Relaxed structures: Y2SiS

One point defect at a time was put into Y2SiS: S vacancy; Y vacancy; S interstitial. The perfect cell has 32 atoms. Its lattice was held, and the atoms relaxed.

A neutral S vacancy in Y2SiS (I41/amd), 32-atom cell, relaxed in r2SCAN:
{"group": "I-42m", "cell": {"a": 8.068, "c": 22.89}, "sites": [["S", "2b", 0, 0, 0.5], ["S", "4d", 0, 0.5, 0.25], ["S", "8i", 0.2498, 0.2498, 0.3747], ["Si", "4c", 0, 0.5, 0], ["Si", "4e", 0, 0, 0.2499], ["Si", "8i", 0.2491, 0.2491, 0.1241], ["Y", "4e", 0, 0, 0.1268], ["Y", "4e", 0, 0, 0.3743], ["Y", "8h", 0, 0.5, 0.1248], ["Y", "8i", 0.2462, 0.2462, 0.499], ["Y", "8i", 0.25, 0.25, 0.7497]]}

A neutral S vacancy in Y2SiS (I41/amd), 32-atom cell, relaxed in PBEsol:
{"group": "I-42m", "cell": {"a": 7.95, "c": 22.504}, "sites": [["S", "2b", 0, 0, 0.5], ["S", "4d", 0, 0.5, 0.25], ["S", "8i", 0.2498, 0.2498, 0.3746], ["Si", "4c", 0, 0.5, 0], ["Si", "4e", 0, 0, 0.2497], ["Si", "8i", 0.2489, 0.2489, 0.1239], ["Y", "4e", 0, 0, 0.1256], ["Y", "4e", 0, 0, 0.3755], ["Y", "8h", 0, 0.5, 0.126], ["Y", "8i", 0.2453, 0.2453, 0.4978], ["Y", "8i", 0.25, 0.25, 0.751]]}

A neutral Y vacancy in Y2SiS (I41/amd), 32-atom cell, relaxed in r2SCAN:
31
Lattice="-5.7052 -5.7052 0 -5.7052 5.7052 0 0 -5.7052 -11.4451" pbc="T T T"
S -5.705 -5.705 -11.366
S 0 -5.705 -11.443
S -5.705 -8.569 -8.595
Si -8.571 -5.705 -8.567
Y -5.705 -5.705 -8.588
Si -2.839 -5.705 -8.567
Y -8.558 -2.853 -8.578
Y -2.853 -2.853 -8.578
S -5.705 -2.841 -8.595
Y -5.705 0 -8.582
Y -5.705 -8.556 -5.751
Y -5.705 -2.854 -5.751
Si -5.705 -5.705 -5.736
S -8.558 -2.853 -5.729
S -2.853 -2.853 -5.729
Y -8.569 0 -5.668
Y -2.842 0 -5.668
Si -5.705 0 -5.571
Y -5.705 -5.705 -2.856
Y -8.558 -2.853 -2.896
Y -2.853 -2.853 -2.896
Si -5.705 -2.786 -2.923
S -8.662 0 -2.855
S -2.748 0 -2.855
Si -5.705 2.786 -2.923
Y -8.52 0 -0.055
Y -2.89 0 -0.055
Si -8.558 -2.853 -0.013
Si -2.853 -2.853 -0.013
Y -5.705 -2.805 0.001
Y -5.705 2.805 0.001

A neutral Y vacancy in Y2SiS (I41/amd), 32-atom cell, relaxed in PBEsol:
31
Lattice="-5.6218 -5.6218 0 -5.6218 5.6218 0 0 -5.6218 -11.2519" pbc="T T T"
Y -5.622 -8.391 -11.221
S -5.622 -5.622 -11.213
Y -5.622 -2.852 -11.221
S -5.622 0 -11.244
Y -5.622 -5.622 -8.474
S -5.622 -8.444 -8.448
Si -8.443 -5.622 -8.43
Si -2.801 -5.622 -8.43
Y -8.433 -2.811 -8.41
S -5.622 -2.799 -8.448
Y -2.811 -2.811 -8.41
Y -5.622 0 -8.429
Y -5.622 -8.43 -5.677
Y -5.622 -2.814 -5.677
Si -5.622 -5.622 -5.638
S -8.433 -2.811 -5.635
S -2.811 -2.811 -5.635
Y -8.448 0 -5.564
Y -2.795 0 -5.564
Si -5.622 0 -5.394
Y -8.433 -2.811 -2.874
Y -2.811 -2.811 -2.874
Si -5.622 -2.688 -2.867
Si -5.622 2.688 -2.867
Y -5.622 -5.622 -2.788
S -8.517 0 -2.814
S -2.726 0 -2.814
Y -8.399 0 -0.073
Y -2.845 0 -0.073
Si -8.433 -2.811 -0.019
Si -2.811 -2.811 -0.019

A neutral S interstitial in Y2SiS (I41/amd), 32-atom cell, relaxed in r2SCAN:
{"group": "C2", "cell": {"a": 11.41, "b": 11.41, "c": 12.788, "beta": 116.5}, "sites": [["S", "2a", 0, 0.1052, 0], ["S", "4c", 0.0574, 0.6831, 0.3743], ["S", "4c", 0.0609, 0.1852, 0.3811], ["S", "4c", 0.0682, 0.4393, 0.8745], ["S", "4c", 0.0705, 0.9267, 0.8641], ["Si", "4c", 0.1796, 0.6881, 0.1257], ["Si", "4c", 0.1852, 0.1942, 0.1301], ["Si", "4c", 0.1915, 0.434, 0.6261], ["Si", "4c", 0.1917, 0.9325, 0.6255], ["Y", "4c", 0.0593, 0.9323, 0.3768], ["Y", "4c", 0.0604, 0.4363, 0.3778], ["Y", "4c", 0.067, 0.6852, 0.8762], ["Y", "4c", 0.0702, 0.1992, 0.8564], ["Y", "4c", 0.1792, 0.9348, 0.126], ["Y", "4c", 0.1848, 0.4419, 0.1265], ["Y", "4c", 0.1904, 0.6826, 0.6205], ["Y", "4c", 0.1926, 0.1839, 0.6252]]}

A neutral S interstitial in Y2SiS (I41/amd), 32-atom cell, relaxed in PBEsol:
{"group": "C2", "cell": {"a": 11.244, "b": 11.244, "c": 12.578, "beta": 116.55}, "sites": [["S", "2a", 0, 0.1031, 0], ["S", "4c", 0.0566, 0.6834, 0.3736], ["S", "4c", 0.0611, 0.1854, 0.3819], ["S", "4c", 0.0682, 0.4392, 0.8742], ["S", "4c", 0.0712, 0.9278, 0.8653], ["Si", "4c", 0.1784, 0.688, 0.1251], ["Si", "4c", 0.1853, 0.1946, 0.1311], ["Si", "4c", 0.1918, 0.4337, 0.6258], ["Si", "4c", 0.1923, 0.9324, 0.6258], ["Y", "4c", 0.0581, 0.9329, 0.3749], ["Y", "4c", 0.0587, 0.4362, 0.3753], ["Y", "4c", 0.0665, 0.6853, 0.8737], ["Y", "4c", 0.0699, 0.1982, 0.855], ["Y", "4c", 0.1788, 0.9347, 0.1235], ["Y", "4c", 0.1826, 0.442, 0.1236], ["Y", "4c", 0.1892, 0.6826, 0.618], ["Y", "4c", 0.1921, 0.1838, 0.6239]]}
